Relaxed structures: Zn3S2Se

In Zn3S2Se, one S atom in 16 (site 1 of 2) was replaced by P or Te. All runs used one cell of 48 atoms, in which the atoms and the lattice relaxed.

P substituting for S (site 1 of 2) in Zn3S2Se (P63mc), 1 in 16, relaxed in r2SCAN:
{"group": "P3m1", "cell": {"a": 7.725, "c": 19.149}, "sites": [["P", "1a", 0, 0, 0.1262], ["S", "1a", 0, 0, 0.789], ["S", "1c", "2/3", "1/3", 0.2892], ["S", "1c", "2/3", "1/3", 0.6272], ["S", "3d", 0.0015, 0.5008, 0.1275], ["S", "3d", 0.1666, 0.3333, 0.6271], ["S", "3d", 0.1675, 0.335, 0.2905], ["S", "3d", 0.5003, 0.0007, 0.7888], ["Se", "1a", 0, 0, 0.4571], ["Se", "1c", "2/3", "1/3", 0.9576], ["Se", "3d", 0.1668, 0.3337, 0.9558], ["Se", "3d", 0.5002, 0.0003, 0.4576], ["Zn", "1a", 0, 0, 0.0079], ["Zn", "1a", 0, 0, 0.3281], ["Zn", "1a", 0, 0, 0.6667], ["Zn", "1c", "2/3", "1/3", 0.1662], ["Zn", "1c", "2/3", "1/3", 0.5056], ["Zn", "1c", "2/3", "1/3", 0.8288], ["Zn", "3d", 0.0015, 0.5007, 0.0063], ["Zn", "3d", 0.1631, 0.3263, 0.1676], ["Zn", "3d", 0.1665, 0.333, 0.5053], ["Zn", "3d", 0.1671, 0.3341, 0.8278], ["Zn", "3d", 0.5001, 0.0002, 0.6665], ["Zn", "3d", 0.5002, 0.0004, 0.3291]]}

P substituting for S (site 1 of 2) in Zn3S2Se (P63mc), 1 in 16, relaxed in PBEsol:
{"group": "P3m1", "cell": {"a": 7.674, "c": 19.043}, "sites": [["P", "1a", 0, 0, 0.1263], ["S", "1a", 0, 0, 0.7891], ["S", "1c", "2/3", "1/3", 0.2891], ["S", "1c", "2/3", "1/3", 0.6273], ["S", "3d", 0.0016, 0.5008, 0.1277], ["S", "3d", 0.1666, 0.3332, 0.6272], ["S", "3d", 0.1676, 0.3351, 0.2904], ["S", "3d", 0.5004, 0.0007, 0.7888], ["Se", "1a", 0, 0, 0.4568], ["Se", "1c", "2/3", "1/3", 0.9575], ["Se", "3d", 0.1668, 0.3336, 0.9557], ["Se", "3d", 0.5001, 0.0003, 0.4574], ["Zn", "1a", 0, 0, 0.0079], ["Zn", "1a", 0, 0, 0.3277], ["Zn", "1a", 0, 0, 0.6668], ["Zn", "1c", "2/3", "1/3", 0.166], ["Zn", "1c", "2/3", "1/3", 0.5058], ["Zn", "1c", "2/3", "1/3", 0.8288], ["Zn", "3d", 0.0015, 0.5008, 0.0067], ["Zn", "3d", 0.1633, 0.3266, 0.1676], ["Zn", "3d", 0.1664, 0.3328, 0.5056], ["Zn", "3d", 0.1671, 0.3343, 0.8277], ["Zn", "3d", 0.5001, 0.0002, 0.6665], ["Zn", "3d", 0.5003, 0.0005, 0.3289]]}

Te substituting for S (site 1 of 2) in Zn3S2Se (P63mc), 1 in 16, relaxed in r2SCAN:
{"group": "P3m1", "cell": {"a": 7.784, "c": 19.178}, "sites": [["S", "1a", 0, 0, 0.7892], ["S", "1c", "2/3", "1/3", 0.291], ["S", "1c", "2/3", "1/3", 0.6274], ["S", "3d", 0.1664, 0.3329, 0.6275], ["S", "3d", 0.1685, 0.337, 0.2931], ["S", "3d", 0.5002, 0.0004, 0.1277], ["S", "3d", 0.5009, 0.0017, 0.7879], ["Se", "1a", 0, 0, 0.4575], ["Se", "1c", "2/3", "1/3", 0.9578], ["Se", "3d", 0.1702, 0.3405, 0.9537], ["Se", "3d", 0.5002, 0.0003, 0.4595], ["Te", "1a", 0, 0, 0.1243], ["Zn", "1a", 0, 0, 0.3285], ["Zn", "1a", 0, 0, 0.6669], ["Zn", "1a", 0, 0, 0.9901], ["Zn", "1c", "2/3", "1/3", 0.1683], ["Zn", "1c", "2/3", "1/3", 0.5061], ["Zn", "1c", "2/3", "1/3", 0.8285], ["Zn", "3d", 0.0005, 0.5002, 0.0051], ["Zn", "3d", 0.166, 0.332, 0.5057], ["Zn", "3d", 0.1681, 0.3362, 0.8259], ["Zn", "3d", 0.1773, 0.3547, 0.1714], ["Zn", "3d", 0.5002, 0.0004, 0.6658], ["Zn", "3d", 0.5007, 0.0013, 0.3316]]}

Te substituting for S (site 1 of 2) in Zn3S2Se (P63mc), 1 in 16, relaxed in PBEsol:
{"group": "P3m1", "cell": {"a": 7.734, "c": 19.066}, "sites": [["S", "1a", 0, 0, 0.7893], ["S", "1c", "2/3", "1/3", 0.2911], ["S", "1c", "2/3", "1/3", 0.6275], ["S", "3d", 0.1664, 0.3328, 0.6276], ["S", "3d", 0.1685, 0.337, 0.293], ["S", "3d", 0.5004, 0.0008, 0.1278], ["S", "3d", 0.5009, 0.0018, 0.7879], ["Se", "1a", 0, 0, 0.4572], ["Se", "1c", "2/3", "1/3", 0.9576], ["Se", "3d", 0.1705, 0.341, 0.9536], ["Se", "3d", 0.5001, 0.0002, 0.4594], ["Te", "1a", 0, 0, 0.1241], ["Zn", "1a", 0, 0, 0.3281], ["Zn", "1a", 0, 0, 0.667], ["Zn", "1a", 0, 0, 0.9898], ["Zn", "1c", "2/3", "1/3", 0.1685], ["Zn", "1c", "2/3", "1/3", 0.5063], ["Zn", "1c", "2/3", "1/3", 0.8284], ["Zn", "3d", 0.0002, 0.5001, 0.0054], ["Zn", "3d", 0.1659, 0.3317, 0.5059], ["Zn", "3d", 0.1682, 0.3364, 0.8257], ["Zn", "3d", 0.1774, 0.3549, 0.1714], ["Zn", "3d", 0.5002, 0.0004, 0.6657], ["Zn", "3d", 0.5007, 0.0013, 0.3315]]}
